Relaxed structures: Ag5PS4Cl2

In Ag5PS4Cl2, one P atom in 4 was replaced by Si or Ge. All runs used one cell of 48 atoms, in which the atoms and the lattice relaxed.

Si substituting for P in Ag5PS4Cl2 (Amm2), 1 in 4, relaxed in PBEsol:
{"group": "Amm2", "cell": {"a": 11.038, "b": 14.706, "c": 12.15}, "sites": [["Ag", "4d", 0, 0.249, 0.7986], ["Ag", "4e", 0.5, 0.2473, 0.5417], ["Ag", "8f", 0.1881, 0.1048, 0.5604], ["Ag", "8f", 0.1913, 0.1092, 0.0694], ["Ag", "8f", 0.3044, 0.1133, 0.3084], ["Ag", "8f", 0.3069, 0.1068, 0.8178], ["Cl", "8f", 0.1724, 0.249, 0.9436], ["Cl", "8f", 0.3326, 0.2452, 0.6921], ["P", "2a", 0, 0, 0.7684], ["P", "2b", 0.5, 0, 0.0194], ["P", "2b", 0.5, 0, 0.517], ["S", "4c", 0.1482, 0, 0.8743], ["S", "4c", 0.1578, 0, 0.376], ["S", "4c", 0.35, 0, 0.1231], ["S", "4c", 0.3521, 0, 0.6228], ["S", "4d", 0, 0.1163, 0.6725], ["S", "4d", 0, 0.1195, 0.1731], ["S", "4e", 0.5, 0.1146, 0.4174], ["S", "4e", 0.5, 0.1161, 0.9223], ["Si", "2a", 0, 0, 0.2723]]}

Ge substituting for P in Ag5PS4Cl2 (Amm2), 1 in 4, relaxed in PBEsol:
{"group": "Amm2", "cell": {"a": 11.076, "b": 14.737, "c": 12.149}, "sites": [["Ag", "4d", 0, 0.2476, 0.7996], ["Ag", "4e", 0.5, 0.2475, 0.5405], ["Ag", "8f", 0.189, 0.1049, 0.5618], ["Ag", "8f", 0.1924, 0.1094, 0.0702], ["Ag", "8f", 0.3053, 0.1151, 0.3072], ["Ag", "8f", 0.3064, 0.1065, 0.8187], ["Cl", "8f", 0.1729, 0.2493, 0.9434], ["Cl", "8f", 0.3337, 0.2442, 0.6917], ["Ge", "2a", 0, 0, 0.2728], ["P", "2a", 0, 0, 0.768], ["P", "2b", 0.5, 0, 0.0187], ["P", "2b", 0.5, 0, 0.517], ["S", "4c", 0.1477, 0, 0.874], ["S", "4c", 0.1657, 0, 0.379], ["S", "4c", 0.3504, 0, 0.1223], ["S", "4c", 0.353, 0, 0.6235], ["S", "4d", 0, 0.116, 0.6721], ["S", "4d", 0, 0.1243, 0.1695], ["S", "4e", 0.5, 0.1144, 0.4174], ["S", "4e", 0.5, 0.116, 0.9217]]}
